Relaxed structures: MgSnGe2N4

In MgSnGe2N4, every N atom was replaced by As or Sb. Each began in the structure of MgSnGe2N4, and the atoms and the lattice relaxed within its symmetry.

MgSnGe2N4 (Cm), unstable to distortion according to a learned potential, relaxed in LDA (VASP):
{"group": "Cm", "cell": {"a": 8.861, "b": 5.536, "c": 5.081, "beta": 123.25}, "sites": [["Ge", "2a", 0.1152, 0.5, 0.1201], ["Ge", "2a", 0.3765, 0, 0.3776], ["Mg", "2a", 0.1544, 0, 0.5888], ["N", "2a", 0.1041, 0.5, 0.7502], ["N", "2a", 0.384, 0, 0.0299], ["N", "4b", 0.2504, 0.2555, 0.4073], ["Sn", "2a", 0.365, 0.5, 0.8189]]}

MgSnGe2As4 (Cm), relaxed in LDA (VASP):
{"group": "Cm", "cell": {"a": 11.386, "b": 5.93, "c": 6.498, "beta": 120.67}, "sites": [["As", "2a", 0.1248, 0.5, 0.0203], ["As", "2a", 0.3735, 0, 0.2709], ["As", "4b", 0.2636, 0.2608, 0.5782], ["Ge", "2a", 0.1062, 0.5, 0.632], ["Ge", "2a", 0.3894, 0, 0.9133], ["Mg", "2a", 0.3896, 0.5, 0.3552], ["Sn", "2a", 0.0894, 0, 0.1519]]}

MgSnGe2Sb4 (Cm), relaxed in LDA (VASP):
{"group": "Cm", "cell": {"a": 11.264, "b": 6.15, "c": 8.014, "beta": 134.01}, "sites": [["Ge", "2a", 0.4647, 0.5, 0.4322], ["Ge", "2a", 0.4788, 0, 0.0294], ["Mg", "2a", 0.4243, 0, 0.4308], ["Sb", "2a", 0.1701, 0.5, 0.9288], ["Sb", "2a", 0.1888, 0, 0.9309], ["Sb", "4b", 0.1841, 0.2438, 0.4333], ["Sn", "2a", 0.4051, 0.5, 0.8814]]}
